Relaxed structures: Nb2AsP

The amount of Se in Nb2AsP was varied, by putting it in place of one As atom in cells of 36 and 20 atoms. In each cell the atoms and the lattice relaxed.

Se substituting for As in Nb2AsP (Imm2), 11.1% Se, relaxed in PBEsol (VASP):
{"group": "Imm2", "cell": {"a": 10.066, "b": 10.193, "c": 11.463}, "sites": [["As", "4c", 0.166, 0, 0.8323], ["As", "4d", 0, 0.1666, 0.3327], ["As", "8e", 0.1668, 0.3332, 0.8328], ["Nb", "2a", 0, 0, 0.5051], ["Nb", "2b", 0, 0.5, 0.7462], ["Nb", "4c", 0.1666, 0, 0.2457], ["Nb", "4c", 0.1667, 0.5, 0.0051], ["Nb", "4d", 0, 0.167, 0.7454], ["Nb", "4d", 0, 0.3334, 0.5052], ["Nb", "8e", 0.1667, 0.3332, 0.2452], ["Nb", "8e", 0.1669, 0.1665, 0.0049], ["P", "2a", 0, 0, 0.0823], ["P", "4c", 0.1667, 0.5, 0.583], ["P", "4d", 0, 0.3328, 0.0814], ["P", "8e", 0.1666, 0.167, 0.5821], ["Se", "2b", 0, 0.5, 0.3322]]}

Se substituting for As in Nb2AsP (Imm2), 20% Se, relaxed in PBEsol (VASP):
20
Lattice="-6.7067 3.3981 0 -3.3534 -6.7963 0 -5.0301 -1.6991 5.7338" pbc="T T T"
As -5.03 -6.798 1.918
As -8.388 -3.398 1.92
Se -5.03 -3.398 1.922
As -8.379 0 1.92
As -5.03 0.002 1.918
Nb -10.06 -5.097 2.92
Nb -6.706 -5.1 2.923
Nb -10.06 -1.7 2.926
Nb -6.707 -1.698 2.926
Nb -3.354 -1.697 2.923
P -11.74 -5.096 4.785
P -8.38 -5.099 4.785
P -11.735 -1.704 4.799
P -8.383 -1.699 4.792
P -5.032 -1.694 4.799
Nb -10.062 -6.797 5.669
Nb -13.413 -3.398 5.673
Nb -10.058 -3.398 5.669
Nb -6.706 -3.398 5.672
Nb -10.061 0 5.672
